Hf5TiSn2 (I4/mmm)

Hf5TiSn2 was built from Ti3Sn (Pm-3m) by replacing 83.3% of the Ti by Zr in an ordered pattern, then replacing Zr by Hf.

How was it computed?
Our DFT code relaxed the cell in r2SCAN, with our DFT code's soft PAW datasets, plane waves to 500 eV, Gaussian smearing of 0.1 eV. A copy was also relaxed with the hybrid HSE06 (our DFT code) and PBEsol (our DFT code).

Computing times, on virtual CPUs of a shared AMD EPYC server
Method | k-points | One run
r2SCAN (our DFT code) | 8×8×8 | 92 s on 1 CPU
PBEsol (our DFT code) | 8×8×8 | 63 s on 1 CPU
r2SCAN+SOC (our DFT code) | 8×8×8 | 1.7 min on 4 CPUs
HSE06 (our DFT code) | 7×7×7 | 83 s on 12 CPUs
RPA@r2SCAN (VASP) | n/a | not given
PBEsol+DMFT (w2dynamics) | 8×8×8 | not given
One run is the wall time to compute the 8-atom cell from scratch, at fixed geometry with those k-points, plus any analysis of its bands, orbitals and charges, which differs between methods. The RPA's time for a cell covers about twenty starts of its program, on the primitive cell and several k-meshes, which count as one run. DMFT's k-points and times are for primitive cells, which can have fewer atoms, and one run covers its bands and all the iterations of its loop.

HSE06 tends to make a metal's bands too wide and its moments too large, so a GGA is often nearer to measurement. The density of states is a broadened average over interpolated bands, and can be 20% or more from the value at the Fermi level itself.

Where are the atoms?
Tetragonal, I4/mmm (No. 139), with a = 6.192 Å, c = 8.750 Å
Hf 8f (1/4, 1/4, 1/4), 2b (0, 0, 1/2)
Ti 2a (0, 0, 0)
Sn 4c (0, 1/2, 0)

What does the calculation predict?
Property | r2SCAN | HSE06 | PBEsol
Formation energy (eV/atom) | −0.257 | −0.242 | −0.291
Volume per atom (Å³) | 20.97 | 21.16 | 20.39
Bulk modulus (GPa) | n/a | n/a | 119
Density of states within 0.4 eV of E_F (states/eV per atom) | 1.00 | 0.74 | 1.12
Shear modulus (GPa) | n/a | n/a | 50
Debye temperature from elasticity (K) | n/a | n/a | 249

It has no band gap in r2SCAN, and the states at the Fermi level are mainly Hf d and Ti d. It has none in HSE06 either. The machine-learned potential PET-OMat-S disagrees on the shear modulus, giving 33 GPa. Dynamical mean-field theory (PBEsol+DMFT in w2dynamics; U = 3.7 eV and J = 0.57 eV on Ti d) describes the paramagnet at 600 K. Such results depend on U and J. The paramagnet is a Fermi liquid. It has a mass enhancement of 1.1 and no large unscreened d moment.

What is known of its stability?
At 0 K, r2SCAN finds no imaginary vibration at the zone centre. The RPA's numerical error is about 5 meV per atom in a crystal with a clear gap and 15 in one without, or at times three times that, so it doesn't resolve smaller differences. In RPA@r2SCAN (VASP), at the r2SCAN geometry, this crystal's formation energy from the elements is −0.266 eV/atom.